Relaxed structures: Ba2Zn2PAsO

In Ba2Zn2PAsO, every As atom was replaced by Sb or Bi. Each began in the structure of Ba2Zn2PAsO, and the atoms and the lattice relaxed within its symmetry.

Ba2Zn2PAsO (Cm), relaxed in PBEsol (VASP):
{"group": "Cm", "cell": {"a": 12.008, "b": 4.036, "c": 7.325, "beta": 122.49}, "sites": [["As", "2a", 0.3599, 0, 0.5662], ["Ba", "2a", 0.0022, 0, 0.0031], ["Ba", "2a", 0.0927, 0, 0.5777], ["O", "2a", 0.0456, 0.5, 0.2852], ["P", "2a", 0.2374, 0.5, 0.0184], ["Zn", "2a", 0.2398, 0.5, 0.362], ["Zn", "2a", 0.3505, 0, 0.1986]]}

Ba2Zn2PSbO (Cm), relaxed in PBEsol (VASP):
{"group": "Cm", "cell": {"a": 12.307, "b": 4.148, "c": 7.502, "beta": 122.81}, "sites": [["Ba", "2a", 0.0065, 0, 0.0206], ["Ba", "2a", 0.0916, 0, 0.5779], ["O", "2a", 0.0433, 0.5, 0.2797], ["P", "2a", 0.2402, 0.5, 0.023], ["Sb", "2a", 0.3626, 0, 0.5747], ["Zn", "2a", 0.232, 0.5, 0.3473], ["Zn", "2a", 0.3519, 0, 0.1878]]}

Ba2Zn2PSbO (Cm), relaxed in r2SCAN (VASP):
{"group": "Cm", "cell": {"a": 12.439, "b": 4.193, "c": 7.62, "beta": 122.69}, "sites": [["Ba", "2a", 0.0063, 0, 0.0188], ["Ba", "2a", 0.0909, 0, 0.5776], ["O", "2a", 0.043, 0.5, 0.278], ["P", "2a", 0.2435, 0.5, 0.0305], ["Sb", "2a", 0.3598, 0, 0.5702], ["Zn", "2a", 0.231, 0.5, 0.3483], ["Zn", "2a", 0.3537, 0, 0.1877]]}

Ba2Zn2PBiO (Cm), relaxed in PBEsol (VASP):
{"group": "Cm", "cell": {"a": 12.393, "b": 4.182, "c": 7.575, "beta": 122.85}, "sites": [["Ba", "2a", 0.0073, 0, 0.0265], ["Ba", "2a", 0.0915, 0, 0.5762], ["Bi", "2a", 0.3655, 0, 0.5814], ["O", "2a", 0.042, 0.5, 0.2767], ["P", "2a", 0.2407, 0.5, 0.0246], ["Zn", "2a", 0.2297, 0.5, 0.3416], ["Zn", "2a", 0.3515, 0, 0.1842]]}

Ba2Zn2PSbO (Cm), held on the lattice of Ba2Zn2PAsO, relaxed in HSE06 (VASP):
{"group": "Cm", "cell": {"a": 12.137, "b": 4.08, "c": 7.431, "beta": 122.35}, "sites": [["Ba", "2a", 0.0061, 0, 0.017], ["Ba", "2a", 0.0937, 0, 0.5833], ["O", "2a", 0.0434, 0.5, 0.2804], ["P", "2a", 0.2379, 0.5, 0.0175], ["Sb", "2a", 0.3635, 0, 0.5771], ["Zn", "2a", 0.232, 0.5, 0.3472], ["Zn", "2a", 0.3516, 0, 0.1886]]}

Ba2Zn2PSbO (Cm), held on the lattice of Ba2Zn2PAsO, relaxed in PBEsol (VASP):
{"group": "Cm", "cell": {"a": 12.008, "b": 4.036, "c": 7.326, "beta": 122.49}, "sites": [["Ba", "2a", 0.0072, 0, 0.0189], ["Ba", "2a", 0.0933, 0, 0.5823], ["O", "2a", 0.0436, 0.5, 0.2827], ["P", "2a", 0.2363, 0.5, 0.0136], ["Sb", "2a", 0.3648, 0, 0.58], ["Zn", "2a", 0.2331, 0.5, 0.3462], ["Zn", "2a", 0.3499, 0, 0.1875]]}

Ba2Zn2PSbO (Cm), held on the lattice of Ba2Zn2PAsO, relaxed in r2SCAN (VASP):
{"group": "Cm", "cell": {"a": 12.14, "b": 4.074, "c": 7.426, "beta": 122.41}, "sites": [["Ba", "2a", 0.0067, 0, 0.0166], ["Ba", "2a", 0.0933, 0, 0.583], ["O", "2a", 0.0433, 0.5, 0.281], ["P", "2a", 0.2394, 0.5, 0.0205], ["Sb", "2a", 0.3622, 0, 0.5749], ["Zn", "2a", 0.2317, 0.5, 0.3472], ["Zn", "2a", 0.3515, 0, 0.1879]]}
